Computed properties of Al5BNP3As2 (Pm)

This crystal was derived from Ga6NP3As2 (Pm; itself made from GaP by substitution) by replacing 83.3% of the Ga by Al in an ordered pattern, then replacing Ga by B.

Method
r2SCAN: meta-GGA DFT (VASP), gave the structure
HSE06: hybrid DFT (VASP), relaxed for itself
PBEsol: plane-wave DFT (VASP), relaxed for itself

Computing times, on virtual CPUs of a shared Intel Xeon server
Method | k-points | One run
r2SCAN (VASP) | 4×7×3 | 4.4 min on 1 CPU
PBEsol (VASP) | 4×7×3 | 2.4 min on 1 CPU
HSE06 (VASP) | 3×4×2 | 3.6 min on 16 CPUs
One run is the wall time to compute the 12-atom cell from scratch, at fixed geometry with those k-points, plus any analysis of its bands, orbitals and charges, which differs between methods. Semilocal runs correct the energies, forces and stresses of HSE06 (VASP) for a coarse k-mesh, and a single run's time leaves them out.

The formation energy's elemental references include orthorhombic P. The HSE06 k-mesh is coarse, which can put its gap about 0.05 eV off.

Properties
Property | r2SCAN | HSE06 | PBEsol
Band gap (eV) | 0.30 | 0.62 | 0.00
Formation energy (eV/atom) | −0.521 | −0.498 | −0.394
Volume per atom (Å³) | 17.70 | 17.60 | 17.60
Bulk modulus (GPa) | 98 | n/a | 93
Harmonic-mean electron mass (m_e) | 0.372 | 0.355 | n/a
Harmonic-mean hole mass (m_e) | 0.39 | 0.38 | n/a

In r2SCAN the gap is nearly direct; the valence edge is mainly As p and P p.

Stability
At 0 K, PBEsol finds no imaginary vibration at the zone centre.

Structure
Monoclinic, Pm (No. 6), with a = 6.447 Å, b = 3.674 Å, c = 8.965 Å, β = 90.1°
N 1b (0.499, 1/2, 0.777)
P 1a (0.648, 0, 0.449), 1a (0.004, 0, 0.745), 1a (0.369, 0, 0.043)
Al 1a (0.009, 0, 0.001), 1b (0.215, 1/2, 0.685), 1a (0.352, 0, 0.305), 1a (0.632, 0, 0.710), 1b (0.813, 1/2, 0.349)
B 1b (0.495, 1/2, 0.952)
As 1b (0.792, 1/2, 0.075), 1b (0.173, 1/2, 0.410)

B has 1 As at 2.21, 1 N at 1.57 and 2 P at 2.17 Å.